Relaxed structures: CrCo3Tl2Se4

Shear strain was applied to CrCo3Tl2Se4 between [110] and [001]. The strain is the decrease of the right angle between them, in hundredths of a radian. Only the atoms relaxed in the strained cells.

CrCo3Tl2Se4 (P-4m2), +1.2% shear strain between [110] and [001], spin-polarized, relaxed in rev-vdW-DF2 (VASP) (doubtful):
{"group": "C2", "cell": {"a": 5.451, "b": 5.451, "c": 13.619, "beta": 90.69}, "sites": [["Co", "2a", 0, 0.0007, 0], ["Co", "2b", 0, 0.5006, 0.5], ["Co", "2b", 0, 0.9992, 0.5], ["Cr", "2a", 0, 0.4996, 0], ["Se", "4c", 0.2479, 0.2502, 0.8961], ["Se", "4c", 0.2482, 0.7499, 0.4024], ["Tl", "4c", 0.2481, 0.2499, 0.2688]]}

CrCo3Tl2Se4 (P-4m2), +2.4% shear strain between [110] and [001], spin-polarized, relaxed in rev-vdW-DF2 (VASP) (doubtful):
{"group": "C2", "cell": {"a": 5.451, "b": 5.451, "c": 13.62, "beta": 91.38}, "sites": [["Co", "2a", 0, 0.0015, 0], ["Co", "2b", 0, 0.501, 0.5], ["Co", "2b", 0, 0.9985, 0.5], ["Cr", "2a", 0, 0.4994, 0], ["Se", "4c", 0.2457, 0.2505, 0.8962], ["Se", "4c", 0.2462, 0.7497, 0.4024], ["Tl", "4c", 0.2453, 0.2496, 0.2689]]}

CrCo3Tl2Se4 (P-4m2), +3.6% shear strain between [110] and [001], spin-polarized, relaxed in rev-vdW-DF2 (VASP) (doubtful):
{"group": "C2", "cell": {"a": 5.452, "b": 5.451, "c": 13.621, "beta": 92.06}, "sites": [["Co", "2a", 0, 0.0025, 0], ["Co", "2b", 0, 0.5013, 0.5], ["Co", "2b", 0, 0.9976, 0.5], ["Cr", "2a", 0, 0.4993, 0], ["Se", "4c", 0.2436, 0.2509, 0.8962], ["Se", "4c", 0.2443, 0.7494, 0.4024], ["Tl", "4c", 0.2434, 0.2493, 0.2691]]}
